Computed properties of Ni6SnGeSe8 (Imm2)

This crystal was built from Ni3GeSe4 (I-42m) by rearranging the Ni and Ge atoms into a pattern of space group Amm2, then replacing 50% of the Ge by Sn in an ordered pattern.

Method
Our DFT code relaxed the cell in r2SCAN, with our DFT code's soft PAW datasets, plane waves to 500 eV, Gaussian smearing of 0.1 eV. That geometry also served for the hybrid HSE06 (our DFT code). A copy was also relaxed with PBEsol (our DFT code).

Computing times, on virtual CPUs of a shared Intel Xeon server
Method | k-points | One run
r2SCAN (our DFT code) | 6×6×6 | 3.4 min on 4 CPUs
r2SCAN (VASP) | 6×6×6 | not given
PBEsol (our DFT code) | 6×6×6 | 4.3 min on 2 CPUs
r2SCAN (our DFT code, second run) | 6×6×6 | 4.8 min on 2 CPUs
HSE06 (our DFT code) | 6×6×6 | 6.1 min on 16 CPUs
HSE12 (our DFT code) | 6×6×6 | 6.4 min on 16 CPUs
PBEsol+DMFT (w2dynamics) | 6×6×6 | not given
One run is the wall time to compute the 16-atom cell from scratch, at fixed geometry with those k-points, plus any analysis of its bands, orbitals and charges, which differs between methods. DMFT's k-points and times are for primitive cells, which can have fewer atoms, and one run covers its bands and all the iterations of its loop.

The properties listed below are for a state with no moment on Ni. HSE06 tends to make a metal's bands too wide and its moments too large, so a GGA is often nearer to measurement. The density of states is a broadened average over interpolated bands, and can be 20% or more from the value at the Fermi level itself.

Structure
The crystal is orthorhombic (Imm2). Its primitive cell in POSCAR format:
Ni6SnGeSe8
1.0
5.3834 5.3834 0
5.448 -0.0646 -5.4737
-5.448 0.0646 -5.4737
Ni Sn Ge Se
6 1 1 8
Direct
0.4954 0.0088 0.9901
0.9859 0.0088 0.9901
0.0141 0.4901 0.5088
0.5046 0.4901 0.5088
0 0.0062 0.5062
0.5 0.0092 0.5092
0 0.4835 0.9835
0.5 0.4913 0.9913
0.2487 0.1278 0.6278
0.7513 0.1278 0.6278
0.7432 0.6437 0.1437
0.2568 0.6437 0.1437
0.7182 0.6442 0.5805
0.2329 0.6392 0.605
0.7671 0.105 0.1392
0.2818 0.0805 0.1442

Stability
At 0 K, PBEsol finds no imaginary vibration at the zone centre.

Properties
Formation energy (eV/atom): r2SCAN gives −0.209, PBEsol gives −0.191
Volume per atom (Å³): r2SCAN gives 20.30, PBEsol gives 19.89
Density of states within 0.4 eV of E_F (states/eV per atom): r2SCAN gives 0.82, HSE06 gives 0.59, PBEsol gives 0.80

It has no band gap in r2SCAN, and the states at the Fermi level are mainly Ni d. It has none in HSE06 or HSE12 either. Dynamical mean-field theory (PBEsol+DMFT in w2dynamics; U = 8.5 eV and J = 0.93 eV on Ni d; a static U of 3 eV on Se p) describes the paramagnet at 600 K. Such results depend on U and J, and some true Mott insulators stay metals. The paramagnet is a Fermi liquid. It has a mass enhancement of 2.0 and no large unscreened d moment.